Tetragonal AgCuTl2Se4 from first principles

This crystal was built from AgCuIn2Se4 (I-42m) by replacing In by Tl.

The geometry is from r2SCAN (our DFT code, 500 eV cutoff) under symmetry constraints. Values from PBEsol (our DFT code) and the machine-learned potential PET-OMat-S follow a separate relaxation.

Computing times, on virtual CPUs of a shared AMD EPYC server
Method | k-points | One run
r2SCAN (our DFT code) | 9×9×9 | 4 min on 1 CPU
PBEsol (our DFT code) | 9×9×9 | 1.9 min on 1 CPU
TPSS (VASP) | 9×9×9 | not given
TASK (VASP) | 9×9×9 | not given
PET-OMat-S | n/a | under 1 s on 1 CPU
One run is the wall time to compute the 8-atom cell from scratch, at fixed geometry with those k-points, plus any analysis of its bands, orbitals and charges, which differs between methods.

The density of states is a broadened average over interpolated bands, and can be 20% or more from the value at the Fermi level itself.

The crystal is tetragonal, I-42m (No. 121), with a = 6.101 Å, c = 11.786 Å. Its sites are Cu 2b (0, 0, 1/2); Se 8i (0.267, 0.267, 0.1104); Ag 2a (0, 0, 0); Tl 4d (0, 1/2, 1/4).

At 0 K, r2SCAN finds no imaginary vibration at the zone centre.

Property | r2SCAN | PBEsol | PET-OMat-S
Formation energy (eV/atom) | −0.276 | −0.177 | −0.217
Volume per atom (Å³) | 27.42 | 26.71 | 28.35
Bulk modulus (GPa) | n/a | 53 | 44
Density of states within 0.4 eV of E_F (states/eV per atom) | 0.21 | 0.22 | n/a
Shear modulus (GPa) | n/a | 15 | 15
Debye temperature from elasticity (K) | n/a | 166 | 168

It has no band gap in r2SCAN, and the states at the Fermi level are mainly Se p and Cu d.